Relaxed structures: CuGaSSe

One point defect at a time was put into CuGaSSe: Ga-on-S antisite; Se interstitial. The perfect cell has 32 atoms. Its lattice was held, and the atoms relaxed.

CuGaSSe (I212121), relaxed in PBEsol (GPAW):
{"group": "I2_12_12_1", "cell": {"a": 5.427, "b": 5.458, "c": 10.85}, "sites": [["Cu", "4c", 0, 0.25, 0.3896], ["Ga", "4c", 0, 0.25, 0.878], ["S", "4b", 0.25, 0.4994, 0.5], ["Se", "4a", 0.235, 0, 0.25]]}

A neutral Ga-on-S antisite in CuGaSSe (I212121), 32-atom cell, relaxed in PBEsol (GPAW):
32
Lattice="5.4266 -5.4584 0 5.4266 5.4584 0 -5.4266 0 10.8497" pbc="T T T"
S 1.357 0.023 0
S 6.783 0.057 0
S 4.012 -2.698 0.061
Cu 8.213 -1.297 1.084
Cu 2.74 -1.25 1.242
Ga 5.494 -4.003 1.312
Ga 5.43 1.404 1.338
Se 9.508 -0.01 2.648
Se 1.557 2.807 2.618
Se 1.479 -2.676 2.734
Se 4.076 0.02 2.751
Cu 2.532 -4.365 4.001
Ga 0.022 -1.343 4.144
Ga 5.432 -1.51 4.156
Cu 2.728 1.408 4.163
Ga 4.07 -3.146 5.425
S 1.416 0.027 5.389
S 4.07 2.748 5.425
S 6.724 0.027 5.461
Ga 2.707 -1.51 6.694
Cu 5.412 1.408 6.687
Ga 2.691 4.115 6.706
Cu 0.181 1.093 6.849
Se 4.064 0.02 8.099
Se 1.234 2.782 8.116
Se 1.156 -2.651 8.231
Se -1.368 -0.01 8.201
Ga 2.71 1.404 9.511
Ga -2.781 1.455 9.538
Cu -0.027 4.208 9.607
Cu -0.073 -1.297 9.766
S -1.298 2.76 10.789

A neutral Se interstitial in CuGaSSe (I212121), 32-atom cell, relaxed in PBEsol (GPAW):
33
Lattice="5.4266 -5.4584 0 5.4266 5.4584 0 -5.4266 0 10.8497" pbc="T T T"
Cu 7.897 -1.719 0.953
Ga 5.454 -4.056 1.076
Cu 2.772 -1.411 1.243
Ga 5.475 1.26 1.35
Se 9.029 0.136 1.868
Se 1.493 -2.8 2.73
Se 4.024 -0.058 2.739
Se 1.408 2.583 2.713
Se -0.931 0.397 4.014
Ga 5.418 -1.458 4.102
Cu 2.743 1.266 4.244
Ga 0.2 -1.634 4.395
Cu 2.407 -3.868 4.654
S 6.715 -0.144 5.501
S 4.099 2.501 5.532
S 4.081 -2.629 5.606
S 1.574 -0.107 5.596
Cu 0.125 1.349 6.528
Ga 2.762 3.988 6.711
Cu 5.517 1.269 6.751
Ga 2.894 -1.281 7.03
Se -1.229 -0.017 7.961
Se 1.315 2.679 8.132
Se 1.399 -2.787 8.172
Se 4.307 0.025 8.403
Cu 0.02 -1.347 9.447
Ga -2.602 1.231 9.482
Ga 2.739 1.402 9.583
Cu 0.128 3.963 9.752
S -1.319 -2.574 10.728
S 1.299 -0.05 10.732
S -3.948 -0.061 10.842
S -1.291 2.587 10.826
